Ta4VMo (I4/mmm)

This crystal was derived from Ta2Mo (P4/mmm) by replacing 50% of the Mo by V in an ordered pattern.

Our DFT code relaxed the cell in r2SCAN, with our DFT code's soft PAW datasets, plane waves to 500 eV, Gaussian smearing of 0.1 eV. A copy was also relaxed with the hybrid HSE06 (our DFT code), PBEsol (our DFT code) and the machine-learned potential MACE-MPA-0.

Computing times, on virtual CPUs of a shared AMD EPYC server
Method | k-points | One run
r2SCAN (our DFT code) | 7×7×7 | 80 s on 1 CPU
r2SCAN (VASP) | 7×7×7 | not given
PBEsol (our DFT code) | 7×7×7 | 50 s on 1 CPU
r2SCAN+D3(BJ)-ATM (our DFT code) | 7×7×7 | 56 s on 1 CPU
HSE06 (our DFT code) | 7×7×7 | 69 s on 12 CPUs
HISS (our DFT code) | 7×7×7 | 85 s on 12 CPUs
MACE-MPA-0 | n/a | under 1 s on 1 CPU
PBEsol+DMFT (w2dynamics) | 8×8×8 | not given
One run is the wall time to compute the 12-atom cell from scratch, at fixed geometry with those k-points, plus any analysis of its bands, orbitals and charges, which differs between methods. DMFT's k-points and times are for primitive cells, which can have fewer atoms, and one run covers its bands and all the iterations of its loop.

HSE06 tends to make a metal's bands too wide and its moments too large, so a GGA is often nearer to measurement. The density of states is a broadened average over interpolated bands, and can be 20% or more from the value at the Fermi level itself.

data_Ta4VMo
_symmetry_space_group_name_H-M 'I4/mmm'
_symmetry_Int_Tables_number 139
_cell_length_a 4.555
_cell_length_b 4.555
_cell_length_c 19.479
_cell_angle_alpha 90
_cell_angle_beta 90
_cell_angle_gamma 90
loop_
_atom_site_label
_atom_site_fract_x
_atom_site_fract_y
_atom_site_fract_z
Mo1 0 0 0.331
V1 0 0 0.1668
Ta1 0 0.5 0.25
Ta2 0 0 0.5
Ta3 0 0 0
Ta4 0 0.5 0.0892

Property | r2SCAN | HSE06 | PBEsol | MACE-MPA-0
Formation energy (eV/atom) | −0.052 | −0.063 | −0.047 | −0.052
Volume per atom (Å³) | 16.84 | 16.81 | 16.49 | 17.08
Bulk modulus (GPa) | 209 | 213 | 215 | 218
Density of states within 0.4 eV of E_F (states/eV per atom) | 1.20 | 0.97 | 1.23 | n/a
Shear modulus (GPa) | 61 | 39 | 69 | 49
Debye temperature from elasticity (K) | 271 | 217 | 285 | 244

It has no band gap in r2SCAN, and the states at the Fermi level are mainly Ta d and V d. It has none in HSE06 or HISS either. Dynamical mean-field theory (PBEsol+DMFT in w2dynamics; U = 3.2 eV and J = 0.53 eV on Mo d; U = 4.9 eV and J = 0.64 eV on V d) describes the paramagnet at 600 K. Such results depend on U and J. The paramagnet is a Fermi liquid. It has a mass enhancement of 1.2 and no large unscreened d moment.

At 0 K, PBEsol finds no imaginary vibration at the zone centre. Its r2SCAN energy of mixing from Ta2Mo and Ta2V in the P4/mmm structure is +3 meV/atom.